Relaxed structures: Cd4ZnSe2Te3

In Cd4ZnSe2Te3, every Zn atom was replaced by Be, Mg, Mn or Hg. Each began in the structure of Cd4ZnSe2Te3, and the atoms and the lattice relaxed within its symmetry.

Cd4ZnSe2Te3 (Imm2), relaxed in LDA (VASP):
{"group": "Imm2", "cell": {"a": 4.373, "b": 4.374, "c": 30.85}, "sites": [["Cd", "2b", 0, 0.5, 0.0015], ["Cd", "2b", 0, 0.5, 0.4074], ["Cd", "2b", 0, 0.5, 0.5956], ["Cd", "2b", 0, 0.5, 0.7985], ["Se", "2a", 0, 0, 0.5485], ["Se", "2a", 0, 0, 0.9546], ["Te", "2a", 0, 0, 0.1504], ["Te", "2a", 0, 0, 0.3529], ["Te", "2a", 0, 0, 0.7436], ["Zn", "2b", 0, 0.5, 0.1969]]}

Cd4ZnSe2Te3 (Imm2), relaxed in BEEF-vdW (VASP):
{"group": "Imm2", "cell": {"a": 4.544, "b": 4.545, "c": 32.114}, "sites": [["Cd", "2b", 0, 0.5, 0.0016], ["Cd", "2b", 0, 0.5, 0.4073], ["Cd", "2b", 0, 0.5, 0.5958], ["Cd", "2b", 0, 0.5, 0.7985], ["Se", "2a", 0, 0, 0.5486], ["Se", "2a", 0, 0, 0.9546], ["Te", "2a", 0, 0, 0.1504], ["Te", "2a", 0, 0, 0.3529], ["Te", "2a", 0, 0, 0.7436], ["Zn", "2b", 0, 0.5, 0.1968]]}

Cd4ZnSe2Te3 (Imm2), relaxed in r2SCAN+rVV10 (our DFT code):
{"group": "Imm2", "cell": {"a": 4.431, "b": 4.432, "c": 31.279}, "sites": [["Cd", "2b", 0, 0.5, 0.0016], ["Cd", "2b", 0, 0.5, 0.4077], ["Cd", "2b", 0, 0.5, 0.5954], ["Cd", "2b", 0, 0.5, 0.7985], ["Se", "2a", 0, 0, 0.5484], ["Se", "2a", 0, 0, 0.9548], ["Te", "2a", 0, 0, 0.1502], ["Te", "2a", 0, 0, 0.3531], ["Te", "2a", 0, 0, 0.7435], ["Zn", "2b", 0, 0.5, 0.1968]]}

Cd4ZnSe2Te3 (Imm2), relaxed in r2SCAN0 (our DFT code):
{"group": "Imm2", "cell": {"a": 4.436, "b": 4.437, "c": 31.394}, "sites": [["Cd", "2a", 0, 0, 0.0015], ["Cd", "2a", 0, 0, 0.4076], ["Cd", "2a", 0, 0, 0.5954], ["Cd", "2a", 0, 0, 0.7987], ["Se", "2b", 0, 0.5, 0.5483], ["Se", "2b", 0, 0.5, 0.9547], ["Te", "2b", 0, 0.5, 0.15], ["Te", "2b", 0, 0.5, 0.3532], ["Te", "2b", 0, 0.5, 0.7439], ["Zn", "2a", 0, 0, 0.1969]]}

Cd4ZnSe2Te3 (Imm2), relaxed in AM05 (SIESTA):
{"group": "Imm2", "cell": {"a": 4.468, "b": 4.468, "c": 31.515}, "sites": [["Cd", "2b", 0, 0.5, 0.0014], ["Cd", "2b", 0, 0.5, 0.4073], ["Cd", "2b", 0, 0.5, 0.5954], ["Cd", "2b", 0, 0.5, 0.7989], ["Se", "2a", 0, 0, 0.5483], ["Se", "2a", 0, 0, 0.9545], ["Te", "2a", 0, 0, 0.1498], ["Te", "2a", 0, 0, 0.3531], ["Te", "2a", 0, 0, 0.7443], ["Zn", "2b", 0, 0.5, 0.197]]}

Cd4BeSe2Te3 (Imm2), relaxed in HSE06 (our DFT code):
{"group": "Imm2", "cell": {"a": 4.355, "b": 4.356, "c": 31.588}, "sites": [["Be", "2a", 0, 0, 0.197], ["Cd", "2a", 0, 0, 0.003], ["Cd", "2a", 0, 0, 0.4057], ["Cd", "2a", 0, 0, 0.6002], ["Cd", "2a", 0, 0, 0.7941], ["Se", "2b", 0, 0.5, 0.5515], ["Se", "2b", 0, 0.5, 0.9544], ["Te", "2b", 0, 0.5, 0.1566], ["Te", "2b", 0, 0.5, 0.3499], ["Te", "2b", 0, 0.5, 0.7376]]}

Cd4BeSe2Te3 (Imm2), relaxed in r2SCAN (our DFT code):
{"group": "Imm2", "cell": {"a": 4.358, "b": 4.359, "c": 31.537}, "sites": [["Be", "2b", 0, 0.5, 0.1969], ["Cd", "2b", 0, 0.5, 0.0029], ["Cd", "2b", 0, 0.5, 0.406], ["Cd", "2b", 0, 0.5, 0.5998], ["Cd", "2b", 0, 0.5, 0.7943], ["Se", "2a", 0, 0, 0.5513], ["Se", "2a", 0, 0, 0.9546], ["Te", "2a", 0, 0, 0.1562], ["Te", "2a", 0, 0, 0.3501], ["Te", "2a", 0, 0, 0.7379]]}

Cd4BeSe2Te3 (Imm2), relaxed in BEEF-vdW (VASP):
{"group": "Imm2", "cell": {"a": 4.425, "b": 4.425, "c": 32.156}, "sites": [["Be", "2a", 0, 0, 0.197], ["Cd", "2a", 0, 0, 0.0032], ["Cd", "2a", 0, 0, 0.4054], ["Cd", "2a", 0, 0, 0.6008], ["Cd", "2a", 0, 0, 0.7936], ["Se", "2b", 0, 0.5, 0.5519], ["Se", "2b", 0, 0.5, 0.9544], ["Te", "2b", 0, 0.5, 0.1572], ["Te", "2b", 0, 0.5, 0.3495], ["Te", "2b", 0, 0.5, 0.737]]}

Cd4BeSe2Te3 (Imm2), relaxed in r2SCAN+rVV10 (our DFT code):
{"group": "Imm2", "cell": {"a": 4.333, "b": 4.334, "c": 31.391}, "sites": [["Be", "2a", 0, 0, 0.1969], ["Cd", "2a", 0, 0, 0.0029], ["Cd", "2a", 0, 0, 0.406], ["Cd", "2a", 0, 0, 0.5998], ["Cd", "2a", 0, 0, 0.7943], ["Se", "2b", 0, 0.5, 0.5513], ["Se", "2b", 0, 0.5, 0.9546], ["Te", "2b", 0, 0.5, 0.1562], ["Te", "2b", 0, 0.5, 0.3502], ["Te", "2b", 0, 0.5, 0.7378]]}

Cd4BeSe2Te3 (Imm2), relaxed in r2SCAN0 (our DFT code):
{"group": "Imm2", "cell": {"a": 4.338, "b": 4.339, "c": 31.436}, "sites": [["Be", "2b", 0, 0.5, 0.197], ["Cd", "2b", 0, 0.5, 0.0029], ["Cd", "2b", 0, 0.5, 0.4059], ["Cd", "2b", 0, 0.5, 0.5998], ["Cd", "2b", 0, 0.5, 0.7943], ["Se", "2a", 0, 0, 0.5513], ["Se", "2a", 0, 0, 0.9545], ["Te", "2a", 0, 0, 0.1561], ["Te", "2a", 0, 0, 0.3501], ["Te", "2a", 0, 0, 0.738]]}

Cd4MgSe2Te3 (Imm2), relaxed in HSE06 (our DFT code):
{"group": "Imm2", "cell": {"a": 4.516, "b": 4.517, "c": 31.734}, "sites": [["Cd", "2b", 0, 0.5, 0.198], ["Cd", "2b", 0, 0.5, 0.4079], ["Cd", "2b", 0, 0.5, 0.5914], ["Cd", "2b", 0, 0.5, 0.9996], ["Mg", "2b", 0, 0.5, 0.8031], ["Se", "2a", 0, 0, 0.5454], ["Se", "2a", 0, 0, 0.9539], ["Te", "2a", 0, 0, 0.1447], ["Te", "2a", 0, 0, 0.3544], ["Te", "2a", 0, 0, 0.7516]]}

Cd4MgSe2Te3 (Imm2), relaxed in r2SCAN (our DFT code):
{"group": "Imm2", "cell": {"a": 4.519, "b": 4.52, "c": 31.602}, "sites": [["Cd", "2a", 0, 0, 0.1978], ["Cd", "2a", 0, 0, 0.4083], ["Cd", "2a", 0, 0, 0.591], ["Cd", "2a", 0, 0, 0.9996], ["Mg", "2a", 0, 0, 0.8032], ["Se", "2b", 0, 0.5, 0.5451], ["Se", "2b", 0, 0.5, 0.9542], ["Te", "2b", 0, 0.5, 0.1444], ["Te", "2b", 0, 0.5, 0.3547], ["Te", "2b", 0, 0.5, 0.7516]]}

Cd4MgSe2Te3 (Imm2), relaxed in BEEF-vdW (VASP):
{"group": "Imm2", "cell": {"a": 4.599, "b": 4.6, "c": 32.223}, "sites": [["Cd", "2a", 0, 0, 0.1986], ["Cd", "2a", 0, 0, 0.4072], ["Cd", "2a", 0, 0, 0.5917], ["Cd", "2a", 0, 0, 0.9994], ["Mg", "2a", 0, 0, 0.8031], ["Se", "2b", 0, 0.5, 0.5454], ["Se", "2b", 0, 0.5, 0.9535], ["Te", "2b", 0, 0.5, 0.1451], ["Te", "2b", 0, 0.5, 0.3536], ["Te", "2b", 0, 0.5, 0.7525]]}

Cd4MgSe2Te3 (Imm2), relaxed in r2SCAN+rVV10 (our DFT code):
{"group": "Imm2", "cell": {"a": 4.498, "b": 4.499, "c": 31.388}, "sites": [["Cd", "2b", 0, 0.5, 0.1977], ["Cd", "2b", 0, 0.5, 0.4085], ["Cd", "2b", 0, 0.5, 0.5909], ["Cd", "2b", 0, 0.5, 0.9997], ["Mg", "2b", 0, 0.5, 0.8033], ["Se", "2a", 0, 0, 0.5451], ["Se", "2a", 0, 0, 0.9543], ["Te", "2a", 0, 0, 0.1442], ["Te", "2a", 0, 0, 0.3549], ["Te", "2a", 0, 0, 0.7515]]}

Cd4MgSe2Te3 (Imm2), relaxed in r2SCAN0 (our DFT code):
{"group": "Imm2", "cell": {"a": 4.495, "b": 4.496, "c": 31.543}, "sites": [["Cd", "2a", 0, 0, 0.1978], ["Cd", "2a", 0, 0, 0.4082], ["Cd", "2a", 0, 0, 0.5911], ["Cd", "2a", 0, 0, 0.9997], ["Mg", "2a", 0, 0, 0.8032], ["Se", "2b", 0, 0.5, 0.5452], ["Se", "2b", 0, 0.5, 0.9541], ["Te", "2b", 0, 0.5, 0.1444], ["Te", "2b", 0, 0.5, 0.3547], ["Te", "2b", 0, 0.5, 0.7515]]}

Cd4MnSe2Te3 (Imm2), spin-polarized, not the ground state, relaxed in PBEsol (our DFT code):
{"group": "Imm2", "cell": {"a": 4.45, "b": 4.45, "c": 31.137}, "sites": [["Cd", "2a", 0, 0, 0.2], ["Cd", "2a", 0, 0, 0.406], ["Cd", "2a", 0, 0, 0.592], ["Cd", "2a", 0, 0, 0.9989], ["Mn", "2a", 0, 0, 0.8031], ["Se", "2b", 0, 0.5, 0.5453], ["Se", "2b", 0, 0.5, 0.9526], ["Te", "2b", 0, 0.5, 0.146], ["Te", "2b", 0, 0.5, 0.3513], ["Te", "2b", 0, 0.5, 0.7547]]}

Cd4MnSe2Te3 (Imm2), spin-polarized, not the ground state, relaxed in BEEF-vdW (VASP):
{"group": "Imm2", "cell": {"a": 4.578, "b": 4.578, "c": 32.103}, "sites": [["Cd", "2b", 0, 0.5, 0.2001], ["Cd", "2b", 0, 0.5, 0.4057], ["Cd", "2b", 0, 0.5, 0.5922], ["Cd", "2b", 0, 0.5, 0.9989], ["Mn", "2b", 0, 0.5, 0.8031], ["Se", "2a", 0, 0, 0.5454], ["Se", "2a", 0, 0, 0.9525], ["Te", "2a", 0, 0, 0.1461], ["Te", "2a", 0, 0, 0.3513], ["Te", "2a", 0, 0, 0.7548]]}

Cd4MnSe2Te3 (Imm2), spin-polarized, not the ground state, relaxed in r2SCAN+rVV10 (our DFT code):
{"group": "Imm2", "cell": {"a": 4.478, "b": 4.479, "c": 31.285}, "sites": [["Cd", "2a", 0, 0, 0.1991], ["Cd", "2a", 0, 0, 0.4071], ["Cd", "2a", 0, 0, 0.5914], ["Cd", "2a", 0, 0, 0.9992], ["Mn", "2a", 0, 0, 0.8032], ["Se", "2b", 0, 0.5, 0.5451], ["Se", "2b", 0, 0.5, 0.9533], ["Te", "2b", 0, 0.5, 0.1452], ["Te", "2b", 0, 0.5, 0.3528], ["Te", "2b", 0, 0.5, 0.7536]]}

Cd4MnSe2Te3 (Imm2), spin-polarized, not the ground state, relaxed in r2SCAN0 (our DFT code):
{"group": "Imm2", "cell": {"a": 4.489, "b": 4.49, "c": 31.509}, "sites": [["Cd", "2a", 0, 0, 0.1983], ["Cd", "2a", 0, 0, 0.4078], ["Cd", "2a", 0, 0, 0.5913], ["Cd", "2a", 0, 0, 0.9995], ["Mn", "2a", 0, 0, 0.8032], ["Se", "2b", 0, 0.5, 0.5452], ["Se", "2b", 0, 0.5, 0.9538], ["Te", "2b", 0, 0.5, 0.1447], ["Te", "2b", 0, 0.5, 0.354], ["Te", "2b", 0, 0.5, 0.7522]]}

Cd4HgSe2Te3 (Imm2), relaxed in HSE06 (our DFT code):
{"group": "Imm2", "cell": {"a": 4.532, "b": 4.533, "c": 31.816}, "sites": [["Cd", "2a", 0, 0, 0], ["Cd", "2a", 0, 0, 0.409], ["Cd", "2a", 0, 0, 0.5911], ["Cd", "2a", 0, 0, 0.803], ["Hg", "2a", 0, 0, 0.1969], ["Se", "2b", 0, 0.5, 0.5454], ["Se", "2b", 0, 0.5, 0.9546], ["Te", "2b", 0, 0.5, 0.144], ["Te", "2b", 0, 0.5, 0.356], ["Te", "2b", 0, 0.5, 0.75]]}

Cd4HgSe2Te3 (Imm2), relaxed in LDA (VASP):
{"group": "Imm2", "cell": {"a": 4.451, "b": 4.452, "c": 31.081}, "sites": [["Cd", "2a", 0, 0, 0.4091], ["Cd", "2a", 0, 0, 0.5907], ["Cd", "2a", 0, 0, 0.8034], ["Cd", "2a", 0, 0, 0.9999], ["Hg", "2a", 0, 0, 0.1969], ["Se", "2b", 0, 0.5, 0.5451], ["Se", "2b", 0, 0.5, 0.9547], ["Te", "2b", 0, 0.5, 0.1435], ["Te", "2b", 0, 0.5, 0.3563], ["Te", "2b", 0, 0.5, 0.7505]]}

Cd4HgSe2Te3 (Imm2), relaxed in BEEF-vdW (VASP):
{"group": "Imm2", "cell": {"a": 4.628, "b": 4.629, "c": 32.435}, "sites": [["Cd", "2a", 0, 0, 0.4091], ["Cd", "2a", 0, 0, 0.5906], ["Cd", "2a", 0, 0, 0.8036], ["Cd", "2a", 0, 0, 0.9998], ["Hg", "2a", 0, 0, 0.1969], ["Se", "2b", 0, 0.5, 0.545], ["Se", "2b", 0, 0.5, 0.9546], ["Te", "2b", 0, 0.5, 0.1432], ["Te", "2b", 0, 0.5, 0.3564], ["Te", "2b", 0, 0.5, 0.7508]]}

Cd4HgSe2Te3 (Imm2), relaxed in r2SCAN+rVV10 (our DFT code):
{"group": "Imm2", "cell": {"a": 4.512, "b": 4.513, "c": 31.449}, "sites": [["Cd", "2b", 0, 0.5, 0.4095], ["Cd", "2b", 0, 0.5, 0.5904], ["Cd", "2b", 0, 0.5, 0.8033], ["Cd", "2b", 0, 0.5, 0], ["Hg", "2b", 0, 0.5, 0.1967], ["Se", "2a", 0, 0, 0.545], ["Se", "2a", 0, 0, 0.9549], ["Te", "2a", 0, 0, 0.1434], ["Te", "2a", 0, 0, 0.3565], ["Te", "2a", 0, 0, 0.7502]]}

Cd4HgSe2Te3 (Imm2), relaxed in r2SCAN0 (our DFT code):
{"group": "Imm2", "cell": {"a": 4.508, "b": 4.509, "c": 31.606}, "sites": [["Cd", "2b", 0, 0.5, 0], ["Cd", "2b", 0, 0.5, 0.4092], ["Cd", "2b", 0, 0.5, 0.5909], ["Cd", "2b", 0, 0.5, 0.803], ["Hg", "2b", 0, 0.5, 0.1968], ["Se", "2a", 0, 0, 0.5453], ["Se", "2a", 0, 0, 0.9548], ["Te", "2a", 0, 0, 0.1439], ["Te", "2a", 0, 0, 0.3562], ["Te", "2a", 0, 0, 0.7499]]}

Cd4HgSe2Te3 (Imm2), relaxed in AM05 (SIESTA):
{"group": "Imm2", "cell": {"a": 4.539, "b": 4.54, "c": 31.803}, "sites": [["Cd", "2b", 0, 0.5, 0.0002], ["Cd", "2b", 0, 0.5, 0.1964], ["Cd", "2b", 0, 0.5, 0.4093], ["Cd", "2b", 0, 0.5, 0.5911], ["Hg", "2b", 0, 0.5, 0.803], ["Se", "2a", 0, 0, 0.5455], ["Se", "2a", 0, 0, 0.9549], ["Te", "2a", 0, 0, 0.1437], ["Te", "2a", 0, 0, 0.3565], ["Te", "2a", 0, 0, 0.7495]]}
